Crystal record: Ti2NbRu4Al (R-3m)

The starting structure is that of TiNbRu2 (Fm-3m), with 1/2 of the Nb replaced by Al in one ordered arrangement.

Method
Structure relaxed by PBE in the program VASP. Relaxed separately: the machine-learned potential PET-OMat-S.

Computing times, on virtual CPUs of a shared server
Method | k-points | One run
PBE (VASP) | 9×9×9 | 2.6 min on 2 CPUs
PET-OMat-S | n/a | under 1 s on 1 CPU
One run is the wall time to compute the 8-atom cell from scratch, at fixed geometry with those k-points, plus any analysis of its bands, orbitals and charges, which differs between methods.

The density of states is a broadened average over interpolated bands, and can be 20% or more from the value at the Fermi level itself.

Structure
data_Ti2NbRu4Al
_symmetry_space_group_name_H-M 'R-3m'
_symmetry_Int_Tables_number 166
_cell_length_a 4.362
_cell_length_b 4.362
_cell_length_c 21.438
_cell_angle_alpha 90
_cell_angle_beta 90
_cell_angle_gamma 120
loop_
_atom_site_label
_atom_site_fract_x
_atom_site_fract_y
_atom_site_fract_z
Al1 0 0 0.5
Ti1 0 0 0.2453
Nb1 0 0 0
Ru1 0 0 0.1239
Ru2 0 0 0.3746

Properties
Formation energy (eV/atom): PBE gives −0.688, PET-OMat-S gives −0.676
Volume per atom (Å³): PBE gives 14.72, PET-OMat-S gives 14.76
Bulk modulus (GPa): PET-OMat-S gives 211
Density of states at E_F (states/eV per atom): PBE gives 0.18

It has no band gap in PBE, and the states at the Fermi level are mainly Ti d and Ru d.

Stability
At 0 K, PET-OMat-S finds no imaginary vibration in a supercell of 32 atoms.